Relaxed structures: SnSi3Ge4

The amount of Sb in strained SnSi3Ge4 was varied, by putting it in place of one Ge atom (next to 2 Si and 2 Sn) in cells of 32, 16 and 8 atoms. In each cell the atoms and the lattice normal to the strained plane relaxed.

SnSi3Ge4 (Amm2), under +2.4% of biaxial strain in the (001) plane, relaxed in PBEsol (VASP):
{"group": "Amm2", "cell": {"a": 4.105, "b": 8.238, "c": 11.129}, "sites": [["Ge", "2a", 0, 0, 0.3752], ["Ge", "2a", 0, 0, 0.8619], ["Ge", "4e", 0.5, 0.2376, 0.6309], ["Si", "2b", 0.5, 0, 0.5007], ["Si", "4d", 0, 0.2488, 0.7498], ["Sn", "2b", 0.5, 0, 0.0007]]}

SnSi3Ge4 (Amm2), under +2.4% of biaxial strain in the (001) plane, relaxed in WC (Quantum ESPRESSO):
{"group": "Amm2", "cell": {"a": 4.105, "b": 8.238, "c": 11.117}, "sites": [["Ge", "2a", 0, 0, 0.3753], ["Ge", "2a", 0, 0, 0.862], ["Ge", "4e", 0.5, 0.2378, 0.6308], ["Si", "2b", 0.5, 0, 0.5007], ["Si", "4d", 0, 0.2489, 0.7499], ["Sn", "2b", 0.5, 0, 0.0007]]}

SnSi3Ge4 (Amm2), under +2.4% of biaxial strain in the (001) plane, relaxed in MS2 (GPAW):
{"group": "Amm2", "cell": {"a": 4.105, "b": 8.238, "c": 11.17}, "sites": [["Ge", "2a", 0, 0, 0.3751], ["Ge", "2a", 0, 0, 0.8629], ["Ge", "4e", 0.5, 0.2381, 0.6305], ["Si", "2b", 0.5, 0, 0.5006], ["Si", "4d", 0, 0.2487, 0.7498], ["Sn", "2b", 0.5, 0, 0.0008]]}

SnSi3Ge4 (Amm2), under +2.4% of biaxial strain in the (001) plane, relaxed in LDA (CP2K):
{"group": "Amm2", "cell": {"a": 4.105, "b": 8.238, "c": 10.899}, "sites": [["Ge", "2a", 0, 0, 0.3749], ["Ge", "2a", 0, 0, 0.8633], ["Ge", "4e", 0.5, 0.2384, 0.6305], ["Si", "2b", 0.5, 0, 0.5005], ["Si", "4d", 0, 0.2483, 0.7499], ["Sn", "2b", 0.5, 0, 0.0006]]}

Sb substituting for Ge (next to 2 Si and 2 Sn) in SnSi3Ge4 (Amm2), under +2.4% of biaxial strain in the (001) plane, 6.25% Sb, relaxed in PBEsol (VASP):
{"group": "Imm2", "cell": {"a": 8.238, "b": 16.419, "c": 11.201}, "sites": [["Ge", "2a", 0, 0, 0.3747], ["Ge", "2b", 0, 0.5, 0.3768], ["Ge", "2b", 0, 0.5, 0.8615], ["Ge", "4d", 0, 0.2495, 0.3748], ["Ge", "4d", 0, 0.2503, 0.86], ["Ge", "8e", 0.2314, 0.3749, 0.6335], ["Ge", "8e", 0.2371, 0.1264, 0.6282], ["Sb", "2a", 0, 0, 0.8658], ["Si", "4c", 0.2367, 0.5, 0.2412], ["Si", "4c", 0.2486, 0.5, 0.7504], ["Si", "4d", 0, 0.1246, 0.4991], ["Si", "4d", 0, 0.3741, 0.499], ["Si", "8e", 0.2489, 0.2494, 0.7502], ["Sn", "4d", 0, 0.1344, 0.013], ["Sn", "4d", 0, 0.375, 0.999]]}

Sb substituting for Ge (next to 2 Si and 2 Sn) in SnSi3Ge4 (Amm2), under +2.4% of biaxial strain in the (001) plane, 6.25% Sb, relaxed in LDA (CP2K):
{"group": "Imm2", "cell": {"a": 8.238, "b": 16.419, "c": 10.931}, "sites": [["Ge", "2a", 0, 0, 0.374], ["Ge", "2b", 0, 0.5, 0.3763], ["Ge", "2b", 0, 0.5, 0.8628], ["Ge", "4d", 0, 0.2495, 0.3741], ["Ge", "4d", 0, 0.2505, 0.8614], ["Ge", "8e", 0.2327, 0.3748, 0.6329], ["Ge", "8e", 0.2382, 0.1264, 0.6276], ["Sb", "2a", 0, 0, 0.8663], ["Si", "4c", 0.2371, 0.5, 0.2415], ["Si", "4c", 0.2476, 0.5, 0.7507], ["Si", "4d", 0, 0.1246, 0.4991], ["Si", "4d", 0, 0.3741, 0.499], ["Si", "8e", 0.248, 0.2494, 0.7506], ["Sn", "4d", 0, 0.134, 0.0128], ["Sn", "4d", 0, 0.3751, 0.9991]]}

Sb substituting for Ge (next to 2 Si and 2 Sn) in SnSi3Ge4 (Amm2), under +2.4% of biaxial strain in the (001) plane, 12.5% Sb, relaxed in PBEsol (VASP):
16
Lattice="-4.1048 4.1188 5.6712 4.1048 -4.1188 5.6712 4.1048 4.1188 -5.6712" pbc="T T T"
Si 4.105 2.068 -2.847
Si 2.057 4.119 -0.015
Sn 2.216 0 0.118
Sn 5.993 0 0.118
Ge 2.034 2.204 1.488
Ge 2.034 6.034 1.488
Si 4.105 -1.95 2.753
Si 4.105 1.95 2.753
Si 0 2.051 2.825
Ge 0 4.119 4.035
Ge 0 0 4.253
Ge 4.105 0 4.275
Si 2.048 0 5.656
Ge 2.071 -1.915 7.159
Ge 2.071 1.915 7.159
Sb 0 0 9.822

Sb substituting for Ge (next to 2 Si and 2 Sn) in SnSi3Ge4 (Amm2), under +2.4% of biaxial strain in the (001) plane, 12.5% Sb, relaxed in LDA (CP2K):
16
Lattice="-4.1048 4.1188 5.5392 4.1048 -4.1188 5.5392 4.1048 4.1188 -5.5392" pbc="T T T"
Si 2.062 4.119 -0.015
Sn 2.201 0 0.11
Sn 6.009 0 0.11
Ge 2.036 2.192 1.448
Ge 2.036 6.046 1.448
Si 4.105 -1.948 2.691
Si 4.105 1.948 2.691
Si 0 2.059 2.762
Si 0 6.179 2.762
Ge 0 4.119 3.964
Ge 0 0 4.148
Ge 4.105 0 4.182
Si 2.042 0 5.524
Ge 2.069 -1.927 6.987
Ge 2.069 1.927 6.987
Sb 0 0 9.591

Sb substituting for Ge (next to 2 Si and 2 Sn) in SnSi3Ge4 (Amm2), under +2.4% of biaxial strain in the (001) plane, 25% Sb, relaxed in PBEsol (VASP):
8
Lattice="-4.1048 0 0 0 -4.1188 5.7867 0 4.1188 5.7867" pbc="T T T"
Sn -2.052 0 0.233
Si 0 -1.916 2.794
Si 0 1.916 2.794
Ge 0 0 4.354
Si -2.052 0 5.753
Ge -2.052 -1.866 7.319
Ge -2.052 1.866 7.319
Sb 0 0 9.941

Sb substituting for Ge (next to 2 Si and 2 Sn) in SnSi3Ge4 (Amm2), under +2.4% of biaxial strain in the (001) plane, 25% Sb, relaxed in WC (Quantum ESPRESSO):
8
Lattice="-4.1048 0 0 0 -4.1188 5.7768 0 4.1188 5.7768" pbc="T T T"
Sn -2.052 0 0.226
Si 0 -1.915 2.791
Si 0 1.915 2.791
Ge 0 0 4.351
Si -2.052 0 5.746
Ge -2.052 -1.873 7.306
Ge -2.052 1.873 7.306
Sb 0 0 9.922

Sb substituting for Ge (next to 2 Si and 2 Sn) in SnSi3Ge4 (Amm2), under +2.4% of biaxial strain in the (001) plane, 25% Sb, relaxed in MS2 (GPAW):
8
Lattice="-4.1048 0 0 0 -4.1188 5.7679 0 4.1188 5.7679" pbc="T T T"
Sn -2.052 0 0.233
Si 0 -1.939 2.792
Si 0 1.939 2.792
Ge 0 0 4.329
Si -2.052 0 5.727
Ge -2.052 -1.871 7.289
Ge -2.052 1.871 7.289
Sb 0 0 9.925

Sb substituting for Ge (next to 2 Si and 2 Sn) in SnSi3Ge4 (Amm2), under +2.4% of biaxial strain in the (001) plane, 25% Sb, relaxed in LDA (CP2K):
8
Lattice="-4.1048 0 0 0 -4.1188 5.6137 0 4.1188 5.6137" pbc="T T T"
Sn -2.052 0 0.21
Si 0 -1.915 2.717
Si 0 1.915 2.717
Ge 0 0 4.233
Si -2.052 0 5.586
Ge -2.052 -1.891 7.095
Ge -2.052 1.891 7.095
Sb 0 0 9.643
